Relaxed structures: TiMo3N4

The amount of C in TiMo3N4 was varied, by putting it in place of one N atom (site 1 of 8) in cells of 48 and 16 atoms. In each cell the atoms and the lattice relaxed.

TiMo3N4 (P3m1), relaxed in PBEsol:
{"group": "P3m1", "cell": {"a": 2.831, "c": 22.397}, "sites": [["Mo", "1a", 0, 0, 0.1254], ["Mo", "1a", 0, 0, 0.2525], ["Mo", "1a", 0, 0, 0.4988], ["Mo", "1a", 0, 0, 0.626], ["Mo", "1a", 0, 0, 0.873], ["Mo", "1a", 0, 0, 0.9995], ["N", "1b", "1/3", "2/3", 0.0639], ["N", "1b", "1/3", "2/3", 0.1853], ["N", "1b", "1/3", "2/3", 0.566], ["N", "1b", "1/3", "2/3", 0.6874], ["N", "1c", "2/3", "1/3", 0.3142], ["N", "1c", "2/3", "1/3", 0.4371], ["N", "1c", "2/3", "1/3", 0.812], ["N", "1c", "2/3", "1/3", 0.9339], ["Ti", "1a", 0, 0, 0.3757], ["Ti", "1a", 0, 0, 0.7495]]}

TiMo3N4 (P3m1), relaxed in r2SCAN+D3(BJ):
{"group": "P3m1", "cell": {"a": 2.837, "c": 22.474}, "sites": [["Mo", "1a", 0, 0, 0.1254], ["Mo", "1a", 0, 0, 0.2528], ["Mo", "1a", 0, 0, 0.4988], ["Mo", "1a", 0, 0, 0.6263], ["Mo", "1a", 0, 0, 0.8725], ["Mo", "1a", 0, 0, 0.9992], ["N", "1b", "1/3", "2/3", 0.0643], ["N", "1b", "1/3", "2/3", 0.185], ["N", "1b", "1/3", "2/3", 0.5666], ["N", "1b", "1/3", "2/3", 0.6879], ["N", "1c", "2/3", "1/3", 0.3146], ["N", "1c", "2/3", "1/3", 0.437], ["N", "1c", "2/3", "1/3", 0.8112], ["N", "1c", "2/3", "1/3", 0.9332], ["Ti", "1a", 0, 0, 0.3759], ["Ti", "1a", 0, 0, 0.7494]]}

TiMo3N4 (P3m1), relaxed in HSE06:
{"group": "P3m1", "cell": {"a": 2.826, "c": 22.404}, "sites": [["Mo", "1a", 0, 0, 0.1255], ["Mo", "1a", 0, 0, 0.2526], ["Mo", "1a", 0, 0, 0.4987], ["Mo", "1a", 0, 0, 0.6261], ["Mo", "1a", 0, 0, 0.8729], ["Mo", "1a", 0, 0, 0.9994], ["N", "1b", "1/3", "2/3", 0.0647], ["N", "1b", "1/3", "2/3", 0.1846], ["N", "1b", "1/3", "2/3", 0.5666], ["N", "1b", "1/3", "2/3", 0.6869], ["N", "1c", "2/3", "1/3", 0.3143], ["N", "1c", "2/3", "1/3", 0.4369], ["N", "1c", "2/3", "1/3", 0.8121], ["N", "1c", "2/3", "1/3", 0.9335], ["Ti", "1a", 0, 0, 0.3757], ["Ti", "1a", 0, 0, 0.7496]]}

C substituting for N (site 1 of 8) in TiMo3N4 (P3m1), 4.17% C, relaxed in r2SCAN:
{"group": "P31m", "cell": {"a": 4.939, "c": 22.516}, "sites": [["C", "1a", 0, 0, 0.1859], ["Mo", "3c", 0, 0.6664, 0.9994], ["Mo", "3c", 0, 0.6667, 0.4988], ["Mo", "3c", 0, 0.6667, 0.6262], ["Mo", "3c", 0, 0.6667, 0.8725], ["Mo", "3c", 0, 0.6669, 0.1258], ["Mo", "3c", 0, 0.6708, 0.2524], ["N", "1a", 0, 0, 0.0649], ["N", "1a", 0, 0, 0.5664], ["N", "1a", 0, 0, 0.6877], ["N", "2b", "1/3", "2/3", 0.0642], ["N", "2b", "1/3", "2/3", 0.1852], ["N", "2b", "1/3", "2/3", 0.5664], ["N", "2b", "1/3", "2/3", 0.6877], ["N", "3c", 0, 0.3306, 0.3145], ["N", "3c", 0, 0.3334, 0.811], ["N", "3c", 0, 0.3334, 0.4371], ["N", "3c", 0, 0.3336, 0.9331], ["Ti", "3c", 0, 0.6662, 0.3758], ["Ti", "3c", 0, 0.6666, 0.7494]]}

C substituting for N (site 1 of 8) in TiMo3N4 (P3m1), 4.17% C, relaxed in PBEsol:
{"group": "P31m", "cell": {"a": 4.908, "c": 22.384}, "sites": [["C", "1a", 0, 0, 0.8138], ["Mo", "3c", 0, 0.3307, 0.7478], ["Mo", "3c", 0, 0.3333, 0.1271], ["Mo", "3c", 0, 0.3333, 0.5012], ["Mo", "3c", 0, 0.3333, 0.3741], ["Mo", "3c", 0, 0.3335, 0.8743], ["Mo", "3c", 0, 0.3336, 0.0005], ["N", "1a", 0, 0, 0.3127], ["N", "1a", 0, 0, 0.4343], ["N", "1a", 0, 0, 0.9355], ["N", "2b", "1/3", "2/3", 0.3128], ["N", "2b", "1/3", "2/3", 0.4343], ["N", "2b", "1/3", "2/3", 0.8144], ["N", "2b", "1/3", "2/3", 0.9361], ["N", "3c", 0, 0.6664, 0.0662], ["N", "3c", 0, 0.6666, 0.5629], ["N", "3c", 0, 0.6666, 0.1883], ["N", "3c", 0, 0.6695, 0.6857], ["Ti", "3c", 0, 0.3334, 0.2506], ["Ti", "3c", 0, 0.3336, 0.6243]]}

C substituting for N (site 1 of 8) in TiMo3N4 (P3m1), 4.17% C, relaxed in r2SCAN+D3(BJ):
{"group": "P31m", "cell": {"a": 4.919, "c": 22.45}, "sites": [["C", "1a", 0, 0, 0.814], ["Mo", "3c", 0, 0.3295, 0.7476], ["Mo", "3c", 0, 0.3332, 0.8742], ["Mo", "3c", 0, 0.3333, 0.1275], ["Mo", "3c", 0, 0.3333, 0.5012], ["Mo", "3c", 0, 0.3333, 0.3738], ["Mo", "3c", 0, 0.3336, 0.0006], ["N", "1a", 0, 0, 0.3123], ["N", "1a", 0, 0, 0.4337], ["N", "1a", 0, 0, 0.9352], ["N", "2b", "1/3", "2/3", 0.3123], ["N", "2b", "1/3", "2/3", 0.4337], ["N", "2b", "1/3", "2/3", 0.8146], ["N", "2b", "1/3", "2/3", 0.9358], ["N", "3c", 0, 0.6664, 0.0668], ["N", "3c", 0, 0.6666, 0.563], ["N", "3c", 0, 0.6666, 0.1891], ["N", "3c", 0, 0.6694, 0.6854], ["Ti", "3c", 0, 0.3334, 0.2506], ["Ti", "3c", 0, 0.3338, 0.6242]]}

C substituting for N (site 1 of 8) in TiMo3N4 (P3m1), 4.17% C, relaxed in HSE06:
{"group": "P31m", "cell": {"a": 4.9, "c": 22.385}, "sites": [["C", "1a", 0, 0, 0.1856], ["Mo", "3c", 0, 0.6666, 0.1258], ["Mo", "3c", 0, 0.6666, 0.9995], ["Mo", "3c", 0, "2/3", 0.4987], ["Mo", "3c", 0, 0.6667, 0.626], ["Mo", "3c", 0, 0.6667, 0.8728], ["Mo", "3c", 0, 0.6702, 0.2523], ["N", "1a", 0, 0, 0.0654], ["N", "1a", 0, 0, 0.5665], ["N", "1a", 0, 0, 0.6868], ["N", "2b", "1/3", "2/3", 0.0648], ["N", "2b", "1/3", "2/3", 0.185], ["N", "2b", "1/3", "2/3", 0.5665], ["N", "2b", "1/3", "2/3", 0.6868], ["N", "3c", 0, 0.3306, 0.3143], ["N", "3c", 0, 0.3335, 0.8114], ["N", "3c", 0, 0.3335, 0.437], ["N", "3c", 0, 0.3336, 0.9333], ["Ti", "3c", 0, 0.6659, 0.3758], ["Ti", "3c", 0, 0.6666, 0.7497]]}

C substituting for N (site 1 of 8) in TiMo3N4 (P3m1), 12.5% C, relaxed in r2SCAN:
16
Lattice="2.8568 0 0 -1.4284 2.474 0 0 0 22.5032" pbc="T T T"
N 0 1.649 1.423
Mo 0 0 2.835
C 0 1.649 4.189
Mo 0 0 5.668
N 1.428 0.825 7.087
Ti 0 0 8.461
N 1.428 0.825 9.838
Mo 0 0 11.226
N 0 1.649 12.75
Mo 0 0 14.092
N 0 1.649 15.475
Ti 0 0 16.866
N 1.428 0.825 18.249
Mo 0 0 19.634
N 1.428 0.825 20.991
Mo 0 0 22.493

C substituting for N (site 1 of 8) in TiMo3N4 (P3m1), 12.5% C, relaxed in PBEsol:
16
Lattice="2.8382 0 0 -1.4191 2.4579 0 0 0 22.3859" pbc="T T T"
N 0 1.639 1.412
Mo 0 0 2.814
C 0 1.639 4.171
Mo 0 0 5.639
N 1.419 0.819 7.051
Ti 0 0 8.416
N 1.419 0.819 9.79
Mo 0 0 11.17
N 0 1.639 12.67
Mo 0 0 14.013
N 0 1.639 15.383
Ti 0 0 16.777
N 1.419 0.819 18.168
Mo 0 0 19.537
N 1.419 0.819 20.895
Mo 0 0 22.374

C substituting for N (site 1 of 8) in TiMo3N4 (P3m1), 12.5% C, relaxed in r2SCAN+D3(BJ):
16
Lattice="2.846 0 0 -1.423 2.4647 0 0 0 22.4388" pbc="T T T"
N 0 1.643 1.419
Mo 0 0 2.827
C 0 1.643 4.179
Mo 0 0 5.654
N 1.423 0.822 7.07
Ti 0 0 8.438
N 1.423 0.822 9.808
Mo 0 0 11.194
N 0 1.643 12.71
Mo 0 0 14.052
N 0 1.643 15.432
Ti 0 0 16.817
N 1.423 0.822 18.195
Mo 0 0 19.577
N 1.423 0.822 20.932
Mo 0 0 22.427

C substituting for N (site 1 of 8) in TiMo3N4 (P3m1), 12.5% C, relaxed in HSE06:
16
Lattice="2.8335 0 0 -1.4167 2.4539 0 0 0 22.3962" pbc="T T T"
Mo 0 0 -0.002
N 0 1.636 1.424
Mo 0 0 2.823
C 0 1.636 4.163
Mo 0 0 5.644
N 1.417 0.818 7.047
Ti 0 0 8.427
N 1.417 0.818 9.788
Mo 0 0 11.172
N 0 1.636 12.687
Mo 0 0 14.02
N 0 1.636 15.386
Ti 0 0 16.785
N 1.417 0.818 18.178
Mo 0 0 19.546
N 1.417 0.818 20.885
